Relaxed structures: GaBiS

Superlattices of GaBiS and GaBiSe were built with (100) interfaces. Each has n planes of S and then n of Se, and n was varied. Indices refer to the conventional cell of the ordered crystal (C2/m). Each stands free: its atoms and lattice relaxed, so the two kinds of layer share one in-plane lattice. The two pure crystals are given unstrained, in the same structure.

Ga2Bi2SeS (Cm), 1 + 1 superlattice, relaxed in rev-vdW-DF2 (VASP):
{"group": "Cm", "cell": {"a": 12.13, "b": 3.991, "c": 7.467, "beta": 112.4}, "sites": [["Bi", "2a", 0.1476, 0, 0.4415], ["Bi", "2a", 0.3497, 0.5, 0.5548], ["Ga", "2a", 0.1769, 0, 0.0983], ["Ga", "2a", 0.3166, 0.5, 0.8941], ["S", "2a", 0.1185, 0.5, 0.8922], ["Se", "2a", 0.3908, 0, 0.1191]]}

Ga2Bi2SeS (Cm), 1 + 1 superlattice, relaxed in r2SCAN+D3(BJ) (VASP):
{"group": "Cm", "cell": {"a": 12.188, "b": 3.948, "c": 7.47, "beta": 111.53}, "sites": [["Bi", "2a", 0.1491, 0, 0.4396], ["Bi", "2a", 0.3471, 0.5, 0.5561], ["Ga", "2a", 0.18, 0, 0.1009], ["Ga", "2a", 0.3144, 0.5, 0.8923], ["S", "2a", 0.1219, 0.5, 0.8999], ["Se", "2a", 0.3874, 0, 0.1112]]}

Ga2Bi2SeS (P2/m), 2 + 2 superlattice, relaxed in rev-vdW-DF2 (VASP):
{"group": "P2/m", "cell": {"a": 7.462, "b": 3.989, "c": 11.55, "beta": 103.86}, "sites": [["Bi", "2m", 0.2927, 0, 0.8583], ["Bi", "2n", 0.2049, 0.5, 0.6561], ["Ga", "2m", 0.0804, 0, 0.1751], ["Ga", "2n", 0.423, 0.5, 0.3156], ["S", "2n", 0.2291, 0.5, 0.1173], ["Se", "2m", 0.27, 0, 0.3892]]}

Ga2Bi2SeS (P2/m), 2 + 2 superlattice, relaxed in r2SCAN+D3(BJ) (VASP):
{"group": "P2/m", "cell": {"a": 7.468, "b": 3.948, "c": 11.704, "beta": 104.42}, "sites": [["Bi", "2m", 0.2895, 0, 0.8562], ["Bi", "2n", 0.2099, 0.5, 0.6582], ["Ga", "2m", 0.08, 0, 0.1777], ["Ga", "2n", 0.4214, 0.5, 0.3125], ["S", "2n", 0.2234, 0.5, 0.1198], ["Se", "2m", 0.2741, 0, 0.3854]]}

GaBiSe (C2/m), relaxed in rev-vdW-DF2 (VASP):
{"group": "C2/m", "cell": {"a": 12.252, "b": 4.038, "c": 7.522, "beta": 112.33}, "sites": [["Bi", "4i", 0.1506, 0, 0.4455], ["Ga", "4i", 0.1797, 0, 0.1048], ["Se", "4i", 0.1097, 0.5, 0.8811]]}

GaBiSe (C2/m), relaxed in r2SCAN+D3(BJ) (VASP):
{"group": "C2/m", "cell": {"a": 12.322, "b": 3.991, "c": 7.526, "beta": 111.47}, "sites": [["Bi", "4i", 0.1526, 0, 0.4434], ["Ga", "4i", 0.1822, 0, 0.1064], ["Se", "4i", 0.1134, 0.5, 0.8889]]}
